Relaxed structures: BeTe

Biaxial strain was applied to BeTe in the (0001) plane. Positive strain is tensile. The atoms and the rest of the lattice relaxed, so that the only stress is the imposed one.

BeTe (P63mc), -0.75% biaxial strain in the (0001) plane, relaxed in PBEsol:
{"group": "P6_3mc", "cell": {"a": 3.918, "c": 6.536}, "sites": [["Be", "2b", "1/3", "2/3", 0.4986], ["Te", "2b", "1/3", "2/3", 0.1264]]}

BeTe (P63mc), -1.5% biaxial strain in the (0001) plane, relaxed in PBEsol:
{"group": "P6_3mc", "cell": {"a": 3.888, "c": 6.553}, "sites": [["Be", "2b", "1/3", "2/3", 0.4979], ["Te", "2b", "1/3", "2/3", 0.1271]]}

BeTe (P63mc), -2.25% biaxial strain in the (0001) plane, relaxed in PBEsol:
{"group": "P6_3mc", "cell": {"a": 3.859, "c": 6.571}, "sites": [["Be", "2b", "1/3", "2/3", 0.4972], ["Te", "2b", "1/3", "2/3", 0.1278]]}

BeTe (P63mc), -2.25% biaxial strain in the (0001) plane, other dimensions held, relaxed in PBEsol:
{"group": "P6_3mc", "cell": {"a": 3.859, "c": 6.52}, "sites": [["Be", "2b", "1/3", "2/3", 0.4976], ["Te", "2b", "1/3", "2/3", 0.1274]]}
